Mg5Al3 (Amm2)

Mg5Al3 was modelled from Mg (P63/mmc) by replacing 37.5% of the Mg by Al in an ordered pattern.

The DFT code relaxed the cell in PBE, with the DFT code's soft PAW datasets, plane waves to 420 eV, Gaussian smearing of 0.1 eV. A copy was also relaxed with the machine-learned potential MACE-MPA-0.

Computing times, on virtual CPUs of a shared Intel Xeon (Granite Rapids) server
Method | k-points | One run
PBE | 8×7×7 | 86 s on 1 CPU
MACE-MPA-0 | n/a | under 1 s on 1 CPU
One run is the wall time to compute the 8-atom cell from scratch, at fixed geometry with those k-points, plus any analysis of its bands, orbitals and charges, which differs between methods.

The density of states is a broadened average over interpolated bands, and can be 20% or more from the value at the Fermi level itself. PBE: This metal's shear constants change too much with the k-mesh or smearing to give.

data_Mg5Al3
_symmetry_space_group_name_H-M 'Amm2'
_symmetry_Int_Tables_number 38
_cell_length_a 5.008
_cell_length_b 6.087
_cell_length_c 10.567
_cell_angle_alpha 90
_cell_angle_beta 90
_cell_angle_gamma 90
loop_
_atom_site_label
_atom_site_fract_x
_atom_site_fract_y
_atom_site_fract_z
Al1 0.5 0 0.1675
Mg1 0.5 0.2536 0.4156
Al2 0.5 0 0.6703
Mg2 0 0.2497 0.0856
Mg3 0 0 0.3302
Al3 0 0 0.8296

Formation energy (eV/atom): PBE gives 0.013, MACE-MPA-0 gives 0.017
Volume per atom (Å³): PBE gives 20.14, MACE-MPA-0 gives 20.18
Bulk modulus (GPa): PBE gives 48, MACE-MPA-0 gives 50
Density of states within 0.4 eV of E_F (states/eV per atom): PBE gives 0.42

It has no band gap in PBE, and the states at the Fermi level are mainly Al p and Mg s.

At 0 K, PBE finds no imaginary vibration at the zone centre. Its PBE energy of mixing from Mg and Al in the P63/mmc structure is +4 meV/atom.